Computed properties of KSbSe2 (P2/c)

The starting structure is Materials Project mp-9576.

We optimised the atoms and lattice with plane-wave PBE in our DFT code, keeping the symmetry. We then ran the hybrid HSE06@PBE (GPAW) and r2SCAN (our DFT code) on the result. For comparison we relaxed it with the machine-learned potential PET-MAD-S 1.6.

Computing times, on virtual CPUs of a shared Intel Xeon (Granite Rapids) server
Method | k-points | One run
PBE (our DFT code) | 4×4×2 | 2.1 min on 2 CPUs
r2SCAN (our DFT code) | 4×4×2 | 1.7 min on 2 CPUs
HSE06@PBE (GPAW) | 2×2×1 | not given
PET-MAD-S 1.6 | n/a | under 1 s on 1 CPU
One run is the wall time to compute the 16-atom cell from scratch, at fixed geometry with those k-points, plus any analysis of its bands, orbitals and charges, which differs between methods.

data_KSbSe2
_symmetry_space_group_name_H-M 'P2/c'
_symmetry_Int_Tables_number 13
_cell_length_a 6.683
_cell_length_b 6.63
_cell_length_c 13.536
_cell_angle_alpha 90
_cell_angle_beta 112.54
_cell_angle_gamma 90
loop_
_atom_site_label
_atom_site_fract_x
_atom_site_fract_y
_atom_site_fract_z
K1 0.3633 0.2626 0.3793
Se1 0.1294 0.1889 0.1138
Se2 0.2874 0.2277 0.8551
Sb1 0.0802 0.1998 0.6214

K has 6 Se at 3.29 to 3.46 Å; Sb has 4 Se at 2.60 to 2.95 Å.

At 0 K, PET-MAD-S 1.6 finds no imaginary vibration in a supercell of 64 atoms.

Property | Method and value
Band gap (eV) | PBE gives 1.15, HSE06@PBE gives 1.80, r2SCAN gives 1.40
Formation energy (eV/atom) | PBE gives −0.708, PET-MAD-S 1.6 gives −0.830
Volume per atom (Å³) | PBE gives 34.62, PET-MAD-S 1.6 gives 33.18
Bulk modulus (GPa) | PET-MAD-S 1.6 gives 16
Harmonic-mean electron mass (m_e) | PBE gives 0.393, r2SCAN gives 0.397
Harmonic-mean hole mass (m_e) | PBE gives 1.40, r2SCAN gives 1.39

In PBE the gap is indirect; the valence edge is mainly Se p; the conduction edge is mainly Sb p and Se p.